Relaxed structures: Yb2SnGe2

One point defect at a time was put into Yb2SnGe2: Ge vacancy; Sn vacancy; Ge-on-Sn antisite. The perfect cell has 30 atoms. Its lattice was held, and the atoms relaxed.

Yb2SnGe2 (P4/mbm), relaxed in r2SCAN:
{"group": "P4/mbm", "cell": {"a": 7.349, "c": 4.283}, "sites": [["Ge", "4h", 0.12, 0.38, 0.5], ["Sn", "2b", 0, 0, 0.5], ["Yb", "4g", 0.1773, 0.6773, 0]]}

Yb2SnGe2 (P4/mbm), relaxed in PBEsol:
{"group": "P4/mbm", "cell": {"a": 7.257, "c": 4.238}, "sites": [["Ge", "4h", 0.1218, 0.3782, 0.5], ["Sn", "2b", 0, 0, 0.5], ["Yb", "4g", 0.1761, 0.6761, 0]]}

A neutral Ge vacancy in Yb2SnGe2 (P4/mbm), 30-atom cell, relaxed in r2SCAN:
{"group": "Amm2", "cell": {"a": 12.849, "b": 10.392, "c": 10.392}, "sites": [["Ge", "2a", 0, 0, 0.1107], ["Ge", "4c", 0.3285, 0, 0.8799], ["Ge", "4c", 0.3338, 0, 0.1205], ["Ge", "4d", 0, 0.1199, 0.5011], ["Ge", "8f", 0.3321, 0.1201, 0.5008], ["Sn", "4d", 0, 0.2487, 0.7532], ["Sn", "8f", 0.3332, 0.2491, 0.2498], ["Yb", "2b", 0.5, 0, 0.3233], ["Yb", "2b", 0.5, 0, 0.6781], ["Yb", "4c", 0.1634, 0, 0.6763], ["Yb", "4c", 0.1648, 0, 0.3211], ["Yb", "4e", 0.5, 0.1767, 0.9981], ["Yb", "8f", 0.1649, 0.1776, 0.0016]]}

A neutral Ge vacancy in Yb2SnGe2 (P4/mbm), 30-atom cell, relaxed in PBEsol:
{"group": "Amm2", "cell": {"a": 12.713, "b": 10.263, "c": 10.263}, "sites": [["Ge", "2a", 0, 0, 0.1105], ["Ge", "4c", 0.3292, 0, 0.878], ["Ge", "4c", 0.3337, 0, 0.122], ["Ge", "4d", 0, 0.1215, 0.5009], ["Ge", "8f", 0.3318, 0.1218, 0.5011], ["Sn", "4d", 0, 0.2482, 0.7532], ["Sn", "8f", 0.333, 0.2493, 0.25], ["Yb", "2b", 0.5, 0, 0.3247], ["Yb", "2b", 0.5, 0, 0.6768], ["Yb", "4c", 0.1628, 0, 0.6765], ["Yb", "4c", 0.1647, 0, 0.3218], ["Yb", "4e", 0.5, 0.1757, 0.9985], ["Yb", "8f", 0.1648, 0.1761, 0.0008]]}

A neutral Sn vacancy in Yb2SnGe2 (P4/mbm), 30-atom cell, relaxed in r2SCAN:
{"group": "P4/m", "cell": {"a": 7.349, "c": 12.849}, "sites": [["Ge", "4j", 0.1128, 0.3715, 0], ["Ge", "8l", 0.1205, 0.3806, 0.3332], ["Sn", "1c", 0.5, 0.5, 0], ["Sn", "2g", 0, 0, 0.3241], ["Sn", "2h", 0.5, 0.5, 0.3346], ["Yb", "4k", 0.1736, 0.6813, 0.5], ["Yb", "8l", 0.1799, 0.6731, 0.1642]]}

A neutral Sn vacancy in Yb2SnGe2 (P4/mbm), 30-atom cell, relaxed in PBEsol:
{"group": "P4/m", "cell": {"a": 7.257, "c": 12.713}, "sites": [["Ge", "4j", 0.1135, 0.3672, 0], ["Ge", "8l", 0.1222, 0.3786, 0.3333], ["Sn", "1c", 0.5, 0.5, 0], ["Sn", "2g", 0, 0, 0.3245], ["Sn", "2h", 0.5, 0.5, 0.3352], ["Yb", "4k", 0.1724, 0.6801, 0.5], ["Yb", "8l", 0.179, 0.6714, 0.1647]]}

A neutral Ge-on-Sn antisite in Yb2SnGe2 (P4/mbm), 30-atom cell, relaxed in r2SCAN:
{"group": "P4/m", "cell": {"a": 7.349, "c": 12.849}, "sites": [["Ge", "1a", 0, 0, 0], ["Ge", "4j", 0.1155, 0.3737, 0], ["Ge", "8l", 0.1204, 0.3804, 0.3329], ["Sn", "1c", 0.5, 0.5, 0], ["Sn", "2g", 0, 0, 0.3323], ["Sn", "2h", 0.5, 0.5, 0.3328], ["Yb", "4k", 0.1769, 0.6777, 0.5], ["Yb", "8l", 0.1761, 0.6788, 0.1652]]}

A neutral Ge-on-Sn antisite in Yb2SnGe2 (P4/mbm), 30-atom cell, relaxed in PBEsol:
{"group": "P4/m", "cell": {"a": 7.257, "c": 12.713}, "sites": [["Ge", "1a", 0, 0, 0], ["Ge", "4j", 0.1168, 0.371, 0], ["Ge", "8l", 0.1221, 0.3786, 0.3329], ["Sn", "1c", 0.5, 0.5, 0], ["Sn", "2g", 0, 0, 0.3323], ["Sn", "2h", 0.5, 0.5, 0.3329], ["Yb", "4k", 0.1757, 0.6764, 0.5], ["Yb", "8l", 0.1751, 0.6772, 0.1655]]}
